Magnetic moments of RbKCo2F8 (Pmmn)

The starting structure is that of RbFeF4 (P21212), with Fe replaced by Co, and the Rb on one of its sites replaced by K.

Method
VASP relaxed the atoms and the lattice in PBE+U, with PBE PAW potentials (F, K_sv, Co, Rb_sv), a 520 eV cutoff, Gaussian smearing of 0.05 eV, U = 3.32 eV on Co d and 3×3×4 k-points along the computed cell's own vectors. r2SCAN was run once at that geometry, with no U, from the same starting spins. The spins are collinear and spin–orbit coupling is left out, so no moment has an orbital part. An atom's moment is the part within a sphere round it, so the atoms' moments needn't add up to the cell's. In a test, such moments on V to Ni lay typically 0.2 to 0.4 μB from measured ordered moments. In a test, a search of spin orders like the one below ended with antiparallel spins for three in four known antiferromagnets, and with parallel ones for seven in eight ferromagnets.

Computing times, on virtual CPUs of a shared Intel Xeon server
Method | k-points | Work | Runs | Total CPU time
PBE+U (VASP) | 3×3×4 | 1 cell of 24 atoms, relaxed | 34 | 25 h
r2SCAN (VASP) | 3×3×4 | 1 cell of 24 atoms, fixed geometry | 1 | 91 min
A total includes any relaxation, mostly from another method's geometry, and further runs for band edges, spin states, other properties or references, whose cells and meshes can differ.

The PBE+U formation energy is against the pure elements, each relaxed by the same method but with no U on Co. It includes the fitted corrections of Wang et al. (2021) that the Materials Project uses: −0.462 eV for each F and −1.638 eV for each Co. In a test on known compounds, such values lay typically 0.05 eV per atom from measured enthalpies, and over 0.18 in one case of ten. It doesn't show whether the crystal is stable against other compounds.

Structure
The crystal is orthorhombic (Pmmn). Its 24-atom cell in POSCAR format:
RbKCo2F8
1.0
7.756 0 0
0 7.7644 0
0 0 6.0947
F K Co Rb
16 2 4 2
Direct
0.5 0.2605 0.0796
0.7547 0 0.0762
0 0.2395 0.9204
0.7034 0.7939 0.7124
0.2453 0 0.0762
0.7966 0.7061 0.2876
0.2966 0.2061 0.7124
0.7453 0.5 0.9238
0.2966 0.7939 0.7124
0 0.7605 0.9204
0.2034 0.2939 0.2876
0.5 0.7395 0.0796
0.2034 0.7061 0.2876
0.2547 0.5 0.9238
0.7034 0.2061 0.7124
0.7966 0.2939 0.2876
0 0 0.5061
0.5 0.5 0.4939
0.75 0.75 0
0.25 0.25 0
0.75 0.25 0
0.25 0.75 0
0.5 0 0.4332
0 0.5 0.5668

Spin moments in μB, in the same order of atoms:
PBE+U: 0.00 0.00 0.00 0.17 0.00 0.17 0.17 0.00 −0.17 0.00 0.17 0.00 −0.17 0.00 −0.17 −0.17 0.00 0.00 3.23 3.23 −3.23 −3.23 0.00 0.00
r2SCAN: 0.00 0.00 0.00 0.19 0.00 0.19 0.19 0.00 −0.19 0.00 0.19 0.00 −0.19 0.00 −0.19 −0.19 0.00 0.00 3.19 3.19 −3.19 −3.19 0.00 0.00

Results
Property | Method and value
Net spin moment of the 24-atom cell | PBE+U gives 0.00 μB, r2SCAN gives 0.00 μB
Formation energy | PBE+U gives −2.566 eV/atom
Volume | PBE+U gives 15.29 Å³ per atom

In PBE+U the state given has antiparallel spins that cancel, and a gap at the computed k-points. Its spins started with sizes of 4 μB on Co. The crystal was first relaxed from a start with parallel spins, and two other patterns of signs were then tried at that geometry. The lower lay 92 meV per atom of Co below the first state, so it was relaxed in its turn and is the one given. The first had parallel spins, with a net moment of 16.00 μB for this cell. An order that wasn't tried may lie lower. The same was done from low starting moments on Co, which ended 129 meV per atom higher, with no moment on Co. The relaxation kept the symmetry of the atoms and their starting spins. Any distortions of under 0.02 Å were then averaged out. The crystal started in the space group P21212 and ended in Pmmn. That change may belong to this one state at 0 K, and need not be seen in a sample.